Relaxed structures: Sc3IrGa3

One point defect at a time was put into Sc3IrGa3: Sc vacancy (9-fold site); Ga vacancy (next to 1 Ga, 1 Ir and 7 Sc). The perfect cell has 42 atoms. Its lattice was held, and the atoms relaxed.

A neutral Sc vacancy (9-fold site) in Sc3IrGa3 (C2/m), 42-atom cell, relaxed in r2SCAN:
41
Lattice="5.0704 -5.9925 -0.0121 -5.0704 -5.9925 0.0121 4.1934 0 -13.0334" pbc="T T T"
Ga 4.996 -5.993 -12.053
Sc 7.867 -5.993 -12.081
Ga 5 -9.995 -12.048
Sc 2.759 -8.021 -12.025
Sc 2.759 -3.964 -12.025
Ga 5 -1.99 -12.048
Ga 3.37 -5.993 -10.111
Ga 3.418 -10.055 -10.009
Sc 5.573 -7.931 -9.962
Sc 5.573 -4.054 -9.962
Ga 3.418 -1.93 -10.009
Sc 0.466 -5.993 -9.89
Ir 0.033 -8.085 -8.097
Sc 2.837 -7.989 -8.09
Sc 2.837 -3.996 -8.09
Ir 0.033 -3.9 -8.097
Ir 4.811 -5.993 -8.009
Ga 0.949 -10.096 -7.01
Ga 0.949 -1.889 -7.01
Ga 0.673 -5.993 -6.94
Ga 3.411 -10.103 -6.167
Ga 3.411 -1.882 -6.167
Ga 3.229 -5.993 -6
Sc 1.349 -8.026 -4.975
Ir 4.276 -8.011 -5.041
Sc 1.349 -3.959 -4.975
Ir 4.276 -3.974 -5.041
Sc 6.437 -5.993 -4.928
Ir -0.825 -5.993 -4.808
Sc -1.375 -8.036 -3.087
Sc 3.709 -5.993 -3.093
Sc -1.375 -3.949 -3.087
Ga 0.77 -9.985 -2.962
Ga 0.77 -2 -2.962
Ga 0.83 -5.993 -2.911
Ga -0.809 -9.994 -0.974
Sc 1.4 -8.005 -0.965
Sc -3.649 -5.993 -0.993
Ga -0.809 -5.993 -0.962
Sc 1.4 -3.98 -0.965
Ga -0.809 -1.991 -0.974

A neutral Sc vacancy (9-fold site) in Sc3IrGa3 (C2/m), 42-atom cell, relaxed in PBEsol:
41
Lattice="5.0696 -5.8153 0 -5.0696 -5.8153 0 4.1613 0 -13.0996" pbc="T T T"
Ga 4.957 -9.718 -12.099
Sc 2.69 -7.818 -12.074
Ga 4.946 -5.815 -12.113
Sc 7.789 -5.815 -12.145
Sc 2.69 -3.813 -12.074
Ga 4.957 -1.913 -12.099
Ga 3.316 -5.815 -10.19
Ga 3.347 -9.846 -10.041
Sc 5.533 -7.716 -10.013
Sc 0.478 -5.815 -9.953
Sc 5.533 -3.914 -10.013
Ga 3.347 -1.785 -10.041
Ir -0.016 -7.845 -8.173
Ir -0.016 -3.785 -8.173
Sc 2.814 -7.765 -8.141
Ir 4.777 -5.815 -8.123
Sc 2.814 -3.865 -8.141
Ga 0.928 -9.81 -7.033
Ga 0.721 -5.815 -6.982
Ga 0.928 -1.821 -7.033
Ga 3.38 -9.827 -6.23
Ga 3.38 -1.803 -6.23
Ga 3.259 -5.815 -6.049
Sc 1.354 -7.789 -4.999
Ir 4.293 -7.802 -5.013
Sc 1.354 -3.841 -4.999
Ir 4.293 -3.829 -5.013
Sc 6.419 -5.815 -4.921
Ir -0.774 -5.815 -4.835
Sc -1.386 -7.778 -3.103
Sc 3.697 -5.815 -3.124
Sc -1.386 -3.853 -3.103
Ga 0.785 -9.678 -2.956
Ga 0.785 -1.952 -2.956
Ga 0.852 -5.815 -2.91
Ga -0.813 -9.701 -0.984
Sc 1.428 -7.766 -0.951
Sc -3.62 -5.815 -1.011
Ga -0.817 -5.815 -0.96
Sc 1.428 -3.864 -0.951
Ga -0.813 -1.929 -0.984

A neutral Ga vacancy (next to 1 Ga, 1 Ir and 7 Sc) in Sc3IrGa3 (C2/m), 42-atom cell, relaxed in r2SCAN:
41
Lattice="5.0704 -5.9925 -0.0121 -5.0704 -5.9925 0.0121 4.1934 0 -13.0334" pbc="T T T"
Ga 4.962 -9.951 -12.14
Sc 2.725 -7.997 -12.117
Ga 4.92 -5.993 -12.109
Sc 7.843 -5.993 -12.064
Sc 2.725 -3.988 -12.117
Ga 4.962 -2.034 -12.14
Ga 3.421 -9.962 -10.109
Ga 3.323 -5.993 -10.13
Ga 3.421 -2.023 -10.109
Sc 5.527 -7.964 -10.007
Sc 5.527 -4.021 -10.007
Sc 0.458 -5.993 -9.928
Sc -2.317 -5.993 -8.224
Ir 4.929 -5.993 -8.153
Sc 2.855 -8.044 -8.058
Sc 2.855 -3.941 -8.058
Ir -0.087 -8.02 -8.025
Ir -0.087 -3.965 -8.025
Ga 0.891 -10.012 -7.015
Ga 0.891 -1.973 -7.015
Ga 0.777 -5.993 -6.936
Ga -1.659 -7.595 -5.985
Ga 3.364 -5.993 -6.034
Ga -1.659 -4.39 -5.985
Ir 4.2 -8.188 -5.124
Sc 6.176 -5.993 -5.074
Ir 4.2 -3.797 -5.124
Sc 1.402 -7.955 -4.918
Sc 1.402 -4.03 -4.918
Sc 3.525 -5.993 -3.157
Ga 0.708 -10.019 -3.054
Sc -1.416 -8.057 -3.071
Ir 0.77 -5.993 -3.1
Sc -1.416 -3.928 -3.071
Ga 0.708 -1.966 -3.054
Sc 1.33 -7.813 -1.198
Sc 1.33 -4.172 -1.198
Sc -3.738 -5.993 -1.052
Ga -0.919 -5.993 -1.083
Ga -0.854 -9.996 -1.032
Ga -0.854 -1.989 -1.032

A neutral Ga vacancy (next to 1 Ga, 1 Ir and 7 Sc) in Sc3IrGa3 (C2/m), 42-atom cell, relaxed in PBEsol:
41
Lattice="5.0696 -5.8153 0 -5.0696 -5.8153 0 4.1613 0 -13.0996" pbc="T T T"
Ga 4.918 -9.638 -12.205
Sc 2.653 -7.74 -12.175
Ga 4.906 -5.815 -12.166
Sc 2.653 -3.89 -12.175
Ga 4.918 -1.992 -12.205
Sc 7.759 -5.815 -12.147
Ga 3.35 -9.666 -10.198
Ga 3.298 -5.815 -10.175
Ga 3.35 -1.965 -10.198
Sc 5.511 -7.756 -10.039
Sc 0.451 -5.815 -10.033
Sc 5.511 -3.874 -10.039
Sc -2.389 -5.815 -8.31
Ir 4.884 -5.815 -8.199
Sc 2.884 -7.837 -8.067
Ir -0.154 -7.696 -8.139
Ir -0.154 -3.935 -8.139
Sc 2.884 -3.793 -8.067
Ga 0.844 -9.664 -7.054
Ga 0.844 -1.967 -7.054
Ga 0.889 -5.815 -6.959
Ga 3.369 -5.815 -6.076
Ga -1.652 -7.299 -6.02
Ga -1.652 -4.332 -6.02
Ir 4.202 -7.961 -5.084
Sc 6.144 -5.815 -5.095
Ir 4.202 -3.67 -5.084
Sc 1.404 -7.727 -4.917
Sc 1.404 -3.903 -4.917
Sc 3.517 -5.815 -3.182
Sc -1.415 -7.769 -3.106
Ir 0.761 -5.815 -3.084
Sc -1.415 -3.861 -3.106
Ga 0.716 -9.735 -3.05
Ga 0.716 -1.896 -3.05
Sc 1.354 -7.59 -1.205
Sc 1.354 -4.04 -1.205
Sc -3.716 -5.815 -1.055
Ga -0.923 -5.815 -1.065
Ga -0.867 -9.686 -1.044
Ga -0.867 -1.945 -1.044
